Monoclinic MoVSn2Se8 from first principles

The starting structure is that of SnSe2 (P-3m1), with 1/4 of the Sn replaced by V and 1/4 of the Sn replaced by Mo in one ordered arrangement.

Method
rev-vdW-DF2: plane-wave DFT (VASP), gave the structure
LAK: meta-GGA DFT (VASP), at the rev-vdW-DF2 geometry

Computing times, on virtual CPUs of a shared server
Method | k-points | One run
rev-vdW-DF2 (VASP) | 4×8×3 | 2.3 min on 6 CPUs
LAK (VASP) | 4×8×3 | 2.9 min on 6 CPUs
One run is the wall time to compute the 12-atom cell from scratch, at fixed geometry with those k-points, plus any analysis of its bands, orbitals and charges, which differs between methods.

A machine-learned potential finds that this structure, once disturbed, distorts and gains at least 10 meV per atom. The density of states is a broadened average over interpolated bands, and can be 20% or more from the value at the Fermi level itself.

Properties
Property | rev-vdW-DF2 | LAK
Formation energy (eV/atom) | −0.437 | n/a
Volume per atom (Å³) | 23.29 | n/a
Density of states within 0.4 eV of E_F (states/eV per atom) | 0.41 | 0.33

It has no band gap in rev-vdW-DF2, and the states at the Fermi level are mainly Se p, V d and Mo d.

Structure
data_MoVSn2Se8
_symmetry_space_group_name_H-M 'Pm'
_symmetry_Int_Tables_number 6
_cell_length_a 8.827
_cell_length_b 3.544
_cell_length_c 8.938
_cell_angle_alpha 90
_cell_angle_beta 91.84
_cell_angle_gamma 90
loop_
_atom_site_label
_atom_site_fract_x
_atom_site_fract_y
_atom_site_fract_z
V1 0.7214 0.5 0.2848
Se1 0.5614 0.5 0.6807
Se2 0.6894 0 0.0764
Se3 0.2958 0 0.9751
Se4 0.4438 0.5 0.2767
Se5 0.0101 0.5 0.2315
Se6 0.2378 0 0.5188
Se7 0.812 0 0.4623
Se8 0.9524 0.5 0.7758
Mo1 0.5288 0 0.4653
Sn1 0.9845 0 0.0027
Sn2 0.2625 0.5 0.7499